Relaxed structures: Ge3Si5

One point defect at a time was put into Ge3Si5: Si vacancy (site 5 of 5); Ge vacancy (site 1 of 3); Ge interstitial. The perfect cell has 32 atoms. Its lattice was held, and the atoms relaxed.

Ge3Si5 (R3m), relaxed in PBE (GPAW):
{"group": "R3m", "cell": {"a": 3.945, "c": 38.618}, "sites": [["Ge", "3a", 0, 0, 0.0618], ["Ge", "3a", 0, 0, 0.5632], ["Ge", "3a", 0, 0, 0.8125], ["Si", "3a", 0, 0, 0.1246], ["Si", "3a", 0, 0, 0.3125], ["Si", "3a", 0, 0, 0.3738], ["Si", "3a", 0, 0, 0.6262], ["Si", "3a", 0, 0, 0.8753]]}

A neutral Si vacancy (site 5 of 5) in Ge3Si5 (R3m), 32-atom cell, relaxed in PBE (GPAW):
{"group": "R3m", "cell": {"a": 7.889, "c": 38.618}, "sites": [["Ge", "3a", 0, 0, 0.0643], ["Ge", "3a", 0, 0, 0.575], ["Ge", "3a", 0, 0, 0.8117], ["Ge", "9b", 0, 0.5, 0.061], ["Ge", "9b", 0.1685, 0.337, 0.894], ["Ge", "9b", 0.1691, 0.3381, 0.1468], ["Si", "3a", 0, 0, 0.1277], ["Si", "3a", 0, 0, 0.3121], ["Si", "3a", 0, 0, 0.3732], ["Si", "3a", 0, 0, 0.8747], ["Si", "9b", 0.0006, 0.5003, 0.1242], ["Si", "9b", 0.1684, 0.3368, 0.7065], ["Si", "9b", 0.1691, 0.3381, 0.9567], ["Si", "9b", 0.1755, 0.3511, 0.2102], ["Si", "9b", 0.1828, 0.3656, 0.6456]]}

A neutral Ge vacancy (site 1 of 3) in Ge3Si5 (R3m), 32-atom cell, relaxed in PBE (GPAW):
{"group": "R3m", "cell": {"a": 7.889, "c": 38.618}, "sites": [["Ge", "3a", 0, 0, 0.5618], ["Ge", "3a", 0, 0, 0.8125], ["Ge", "9b", 0.0006, 0.5003, 0.0627], ["Ge", "9b", 0.0104, 0.5052, 0.8104], ["Ge", "9b", 0.1668, 0.3335, 0.8966], ["Si", "3a", 0, 0, 0.1149], ["Si", "3a", 0, 0, 0.313], ["Si", "3a", 0, 0, 0.3744], ["Si", "3a", 0, 0, 0.6269], ["Si", "3a", 0, 0, 0.8754], ["Si", "9b", 0.0002, 0.5001, 0.6268], ["Si", "9b", 0.0016, 0.5008, 0.1252], ["Si", "9b", 0.0038, 0.5019, 0.8743], ["Si", "9b", 0.1678, 0.3356, 0.6475], ["Si", "9b", 0.1709, 0.3418, 0.7096]]}

A neutral Ge interstitial in Ge3Si5 (R3m), 32-atom cell, relaxed in PBE (GPAW):
{"group": "R3m", "cell": {"a": 7.889, "c": 38.618}, "sites": [["Ge", "3a", 0, 0, 0.0588], ["Ge", "3a", 0, 0, 0.5595], ["Ge", "3a", 0, 0, 0.8105], ["Ge", "3a", 0, 0, 0.8756], ["Ge", "9b", 0.1669, 0.3339, 0.1423], ["Ge", "9b", 0.1683, 0.3366, 0.3929], ["Ge", "9b", 0.1732, 0.3464, 0.8939], ["Si", "3a", 0, 0, 0.1217], ["Si", "3a", 0, 0, 0.3148], ["Si", "3a", 0, 0, 0.3747], ["Si", "3a", 0, 0, 0.6223], ["Si", "3a", 0, 0, 0.952], ["Si", "9b", 0.003, 0.5015, 0.3105], ["Si", "9b", 0.1669, 0.3339, 0.7048], ["Si", "9b", 0.1674, 0.3349, 0.2049], ["Si", "9b", 0.1681, 0.3362, 0.4554], ["Si", "9b", 0.1771, 0.3542, 0.9571]]}
